Hf2WS4Se2 (Cm)

This crystal was derived from Hf2VS4Se2 (Cm; itself made from HfS2 by substitution) by replacing V by W.

How was it computed?
The geometry is from rev-vdW-DF2 (VASP, 500 eV cutoff) under symmetry constraints.

Computing times, on virtual CPUs of a shared Intel Xeon server
Method | k-points | One run
rev-vdW-DF2 (VASP) | 9×6×9 | 2.7 min on 12 CPUs
r2SCAN+D3(BJ) (VASP) | 9×6×9 | 7.7 min on 6 CPUs
HSE06+D3(BJ) (VASP) | 5×3×5 | 25 min on 16 CPUs
One run is the wall time to compute the 9-atom cell from scratch, at fixed geometry with those k-points, plus any analysis of its bands, orbitals and charges, which differs between methods.

A machine-learned potential finds that this structure, once disturbed, distorts and gains at least 28 meV per atom. The formation energy's elemental references include the S8 molecule. The density of states is a broadened average over interpolated bands, and can be 20% or more from the value at the Fermi level itself.

Where are the atoms?
The crystal is monoclinic (Cm). Its primitive cell in extended XYZ format, in Å:
9
Lattice="0 3.488 0 -0.0128 0 5.9623 9.1139 -1.744 -0.0203" pbc="T T T"
S 8.111 0 1.487
S 4.964 1.744 1.556
S 3.959 0 4.495
S 2.136 0 1.495
W 3.048 1.744 0.011
Se 7.059 1.744 4.343
Se 1.101 1.744 4.298
Hf 0.073 0 0.068
Hf 5.968 0 0.052

What does the calculation predict?
Formation energy (eV/atom): rev-vdW-DF2 gives −1.185
Volume per atom (Å³): rev-vdW-DF2 gives 21.06
Density of states at E_F (states/eV per atom): rev-vdW-DF2 gives 0.44

It has no band gap in rev-vdW-DF2.